Relaxed structures: InGaTe2

Biaxial strain was applied to InGaTe2 in the (010) plane. Positive strain is tensile. Indices refer to the conventional cell of the ordered crystal (I222). On the tetragonal axes of the simpler crystal in which Ga and In aren't told apart, (010) is of the type {100}. The atoms and the rest of the lattice relaxed, so that the only stress is the imposed one.

InGaTe2 (I222), -1% biaxial strain in the (010) plane, relaxed in PBEsol (VASP):
{"group": "I222", "cell": {"a": 6.776, "b": 8.116, "c": 8.2}, "sites": [["Ga", "2b", 0, 0.5, 0.5], ["Ga", "2d", 0, 0.5, 0], ["In", "2a", 0, 0, 0], ["In", "2c", 0, 0, 0.5], ["Te", "8k", 0.2329, 0.3149, 0.8129]]}

InGaTe2 (I222), +1% biaxial strain in the (010) plane, relaxed in PBEsol (VASP):
{"group": "I222", "cell": {"a": 6.913, "b": 8.068, "c": 8.28}, "sites": [["Ga", "2a", 0, 0, 0], ["Ga", "2d", 0, 0.5, 0], ["In", "2b", 0, 0.5, 0.5], ["In", "2c", 0, 0, 0.5], ["Te", "8k", 0.2324, 0.3129, 0.1817]]}

InGaTe2 (I222), +2% biaxial strain in the (010) plane, relaxed in PBEsol (VASP):
{"group": "I222", "cell": {"a": 6.981, "b": 7.987, "c": 8.362}, "sites": [["Ga", "2a", 0, 0, 0], ["Ga", "2d", 0, 0.5, 0], ["In", "2b", 0, 0.5, 0.5], ["In", "2c", 0, 0, 0.5], ["Te", "8k", 0.2319, 0.312, 0.18]]}

InGaTe2 (I222), +2% biaxial strain in the (010) plane, other dimensions held, relaxed in PBEsol (VASP):
{"group": "I222", "cell": {"a": 6.981, "b": 8.133, "c": 8.362}, "sites": [["Ga", "2a", 0, 0, 0], ["Ga", "2d", 0, 0.5, 0], ["In", "2b", 0, 0.5, 0.5], ["In", "2c", 0, 0, 0.5], ["Te", "8k", 0.2322, 0.3148, 0.1793]]}
